Magnetic moments of YCr3FeC (P6/mmm)

The starting structure is that of YFeCo3B (P6/mmm), with Co replaced by Cr, and B replaced by C.

Method
VASP relaxed the atoms and the lattice in PBE, with PBE PAW potentials (C, Cr_pv, Fe_pv, Y_sv), a 520 eV cutoff, Gaussian smearing of 0.1 eV and 6×6×4 k-points along the computed cell's own vectors. The spins are collinear and spin–orbit coupling is left out, so no moment has an orbital part. An atom's moment is the part within a sphere round it, so the atoms' moments needn't add up to the cell's. In a test, such moments on V to Ni lay typically 0.2 to 0.4 μB from measured ordered moments. In a test, a search of spin orders like the one below ended with antiparallel spins for three in four known antiferromagnets, and with parallel ones for seven in eight ferromagnets.

Computing times, on virtual CPUs of a shared server
Method | k-points | Work | Runs | Total CPU time
PBE (VASP) | 6×6×4 | 1 cell of 12 atoms, relaxed | 6 | 5.2 h
A total includes any relaxation, mostly from another method's geometry, and further runs for band edges, spin states, other properties or references, whose cells and meshes can differ.

The PBE formation energy is against the pure elements, each relaxed by the same method, and has no fitted corrections. In a test on known compounds, such values lay typically 0.05 eV per atom from measured enthalpies, and over 0.18 in one case of ten.

Structure
The crystal is hexagonal, P6/mmm (No. 191), with a = 5.093 Å, c = 6.936 Å. These and the sites are of the conventional cell, and the computed one has 12 atoms.

Element | Site | Position | Spin moment in PBE (μB)
C | 2d | 1/3, 2/3, 1/2 | −0.02
Cr | 6i | 0, 1/2, 0.2901 | 0.20
Fe | 2c | 1/3, 2/3, 0 | 1.79
Y | 1a | 0, 0, 0 | −0.04
Y | 1b | 0, 0, 1/2 | 0.01

Results
Property | Method and value
Net spin moment of the 12-atom cell | PBE gives 4.70 μB
Formation energy | PBE gives 0.112 eV/atom
Volume | PBE gives 12.98 Å³ per atom

In PBE the state given has parallel spins, and no gap or one of under 0.1 eV. Its spins started with sizes of 3 μB on Cr and 3 μB on Fe. The crystal was first relaxed from a start with parallel spins, and two other patterns of signs were then tried at that geometry. The first state is the one given. The nearest other had antiparallel spins that cancel, and lay 2 meV per atom of Fe above it. So small a difference leaves the true order open. The relaxation kept the symmetry of the atoms and their starting spins. Any distortions of under 0.02 Å were then averaged out.

As the formation energy is positive, the crystal is unstable against its elements in this method.